Relaxed structures: Si2CGe

In Si2CGe, one Si atom in 16 (next to 2 Ge and 2 Si) was replaced by Li, B or Ga. All runs used one cell of 32 atoms, in which the atoms and the lattice relaxed.

Si2CGe (Pmm2), relaxed in PBEsol (GPAW):
{"group": "Pmm2", "cell": {"a": 3.428, "b": 3.556, "c": 5.083}, "sites": [["C", "1d", 0.5, 0.5, 0.4887], ["Ge", "1c", 0.5, 0, 0.7034], ["Si", "1a", 0, 0, 0.0129], ["Si", "1b", 0, 0.5, 0.295]]}

Li substituting for Si (next to 2 Ge and 2 Si) in Si2CGe (Pmm2), 1 in 16, relaxed in r2SCAN (VASP):
{"group": "Fmm2", "cell": {"a": 12.983, "b": 13.641, "c": 10.788}, "sites": [["C", "16e", 0.1254, 0.1285, 0.2704], ["C", "16e", 0.1277, 0.1237, 0.7406], ["Ge", "8d", 0.1006, 0, 0.181], ["Ge", "8d", 0.1427, 0, 0.6295], ["Ge", "16e", 0.124, 0.245, 0.1492], ["Li", "4a", 0, 0, 0.9999], ["Si", "4a", 0, 0, 0.4944], ["Si", "8b", 0.25, 0.25, 0.4923], ["Si", "8c", 0, 0.0974, 0.8203], ["Si", "8c", 0, 0.1393, 0.368], ["Si", "8c", 0, 0.2173, 0.9893], ["Si", "8d", 0.2124, 0, 0.9934], ["Si", "16e", 0.2432, 0.1242, 0.8543]]}

Li substituting for Si (next to 2 Ge and 2 Si) in Si2CGe (Pmm2), 1 in 16, relaxed in PBEsol (GPAW):
{"group": "Fmm2", "cell": {"a": 12.808, "b": 13.599, "c": 10.9}, "sites": [["C", "16e", 0.1253, 0.129, 0.2718], ["C", "16e", 0.1284, 0.1228, 0.7388], ["Ge", "8d", 0.1, 0, 0.1841], ["Ge", "8d", 0.1454, 0, 0.6279], ["Ge", "16e", 0.1226, 0.2448, 0.152], ["Li", "4a", 0, 0, 0.0007], ["Si", "4a", 0, 0, 0.4939], ["Si", "8b", 0.25, 0.25, 0.4918], ["Si", "8c", 0, 0.0939, 0.8175], ["Si", "8c", 0, 0.1406, 0.3694], ["Si", "8c", 0, 0.2132, 0.9861], ["Si", "8d", 0.2065, 0, 0.9928], ["Si", "16e", 0.2422, 0.1237, 0.854]]}

B substituting for Si (next to 2 Ge and 2 Si) in Si2CGe (Pmm2), 1 in 16, relaxed in r2SCAN (VASP):
{"group": "Fmm2", "cell": {"a": 13.531, "b": 14.07, "c": 10.105}, "sites": [["B", "4a", 0, 0, 0.9911], ["C", "16e", 0.1231, 0.1239, 0.2505], ["C", "16e", 0.1239, 0.1226, 0.7614], ["Ge", "8d", 0.1131, 0, 0.1292], ["Ge", "8d", 0.1252, 0, 0.6505], ["Ge", "16e", 0.1234, 0.2475, 0.6506], ["Si", "4a", 0, 0, 0.4939], ["Si", "8b", 0.25, 0.25, 0.4929], ["Si", "8c", 0, 0.1129, 0.8701], ["Si", "8c", 0, 0.125, 0.3503], ["Si", "8c", 0, 0.2492, 0.9916], ["Si", "8d", 0.2492, 0, 0.4949], ["Si", "16e", 0.2476, 0.1233, 0.3515]]}

B substituting for Si (next to 2 Ge and 2 Si) in Si2CGe (Pmm2), 1 in 16, relaxed in PBEsol (GPAW):
{"group": "Fmm2", "cell": {"a": 13.341, "b": 14.152, "c": 10.159}, "sites": [["B", "4a", 0, 0, 0.99], ["C", "16e", 0.1233, 0.1234, 0.2489], ["C", "16e", 0.1234, 0.1226, 0.7617], ["Ge", "8d", 0.1127, 0, 0.1312], ["Ge", "8d", 0.1246, 0, 0.654], ["Ge", "16e", 0.1233, 0.2472, 0.6539], ["Si", "4a", 0, 0, 0.492], ["Si", "8b", 0.25, 0.25, 0.4909], ["Si", "8c", 0, 0.1122, 0.8702], ["Si", "8c", 0, 0.1245, 0.3491], ["Si", "8c", 0, 0.2494, 0.9893], ["Si", "8d", 0.248, 0, 0.4938], ["Si", "16e", 0.2473, 0.1232, 0.3507]]}

Ga substituting for Si (next to 2 Ge and 2 Si) in Si2CGe (Pmm2), 1 in 16, relaxed in r2SCAN (VASP):
{"group": "Fmm2", "cell": {"a": 12.961, "b": 14.649, "c": 10.408}, "sites": [["C", "16e", 0.1241, 0.1247, 0.2603], ["C", "16e", 0.1268, 0.1287, 0.7482], ["Ga", "4a", 0, 0, 0.9676], ["Ge", "8d", 0.1079, 0, 0.1672], ["Ge", "8d", 0.1339, 0, 0.6477], ["Ge", "16e", 0.1264, 0.2468, 0.1535], ["Si", "4a", 0, 0, 0.4944], ["Si", "8b", 0.25, 0.25, 0.4872], ["Si", "8c", 0, 0.1258, 0.3626], ["Si", "8c", 0, 0.1293, 0.843], ["Si", "8c", 0, 0.2468, 0.9898], ["Si", "8d", 0.2307, 0, 0.9897], ["Si", "16e", 0.2475, 0.1249, 0.8539]]}

Ga substituting for Si (next to 2 Ge and 2 Si) in Si2CGe (Pmm2), 1 in 16, relaxed in PBEsol (GPAW):
{"group": "Fmm2", "cell": {"a": 12.729, "b": 14.72, "c": 10.506}, "sites": [["C", "16e", 0.1243, 0.1247, 0.2603], ["C", "16e", 0.1271, 0.1275, 0.7459], ["Ga", "4a", 0, 0, 0.9675], ["Ge", "8d", 0.1065, 0, 0.1712], ["Ge", "8d", 0.1354, 0, 0.6483], ["Ge", "16e", 0.1269, 0.2468, 0.1582], ["Si", "4a", 0, 0, 0.4936], ["Si", "8b", 0.25, 0.25, 0.4836], ["Si", "8c", 0, 0.1255, 0.3631], ["Si", "8c", 0, 0.1291, 0.8408], ["Si", "8c", 0, 0.2462, 0.9869], ["Si", "8d", 0.2272, 0, 0.9893], ["Si", "16e", 0.247, 0.1238, 0.8537]]}
